Computed properties of CuTi4AlSe8 (F-43m)

CuTi4AlSe8 was derived from CuCo4AlSe8 (F-43m; itself made from NiCo2S4 by substitution) by replacing Co by Ti.

Method
We optimised the atoms and lattice with plane-wave PBE in VASP, keeping the symmetry. We then ran the hybrid HSE06 (VASP) on the result. For comparison we relaxed it with the machine-learned potential PET-OMat-S.

Computing times, on virtual CPUs of a shared server
Method | k-points | One run
PBE (VASP) | 6×6×6 | 3.1 min on 16 CPUs
HSE06 (VASP) | 3×3×3 | 40 min on 16 CPUs
PET-OMat-S | n/a | under 1 s on 1 CPU
One run is the wall time to compute the 14-atom cell from scratch, at fixed geometry with those k-points, plus any analysis of its bands, orbitals and charges, which differs between methods.

The density of states is a broadened average over interpolated bands, and can be 20% or more from the value at the Fermi level itself. The spins were started parallel, and another order may lie lower.

Structure
The crystal is cubic (F-43m). Its primitive cell in extended XYZ format, in Å:
14
Lattice="0 0 -7.5339 0 6.5246 -3.767 6.1514 2.1749 -3.767" pbc="T T T"
Al 4.614 6.525 -11.301
Ti 2.223 3.143 -9.624
Ti 2.223 3.143 -5.444
Ti 2.223 6.763 -7.534
Ti 5.635 4.35 -7.534
Cu 0 0 0
Se 3.795 5.367 -5.771
Se 0.777 1.099 -1.904
Se 0.777 4.326 -3.767
Se 3.819 2.175 -3.767
Se 3.795 2.314 -7.534
Se 0.917 4.35 -7.534
Se 0.777 1.099 -5.63
Se 3.795 5.367 -9.297

Properties
Property | Method and value
Formation energy (eV/atom) | PBE gives −0.984, PET-OMat-S gives −0.990
Spin moment per atom (μB) | PBE gives 0.17, HSE06 gives 0.28
Volume per atom (Å³) | PBE gives 21.60, PET-OMat-S gives 21.63
Bulk modulus (GPa) | PET-OMat-S gives 72
Density of states within 0.4 eV of E_F (states/eV per atom) | PBE gives 0.60

It has no band gap in PBE, and the states at the Fermi level are mainly Ti d.

Stability
At 0 K, PET-OMat-S finds no imaginary vibration at the zone centre.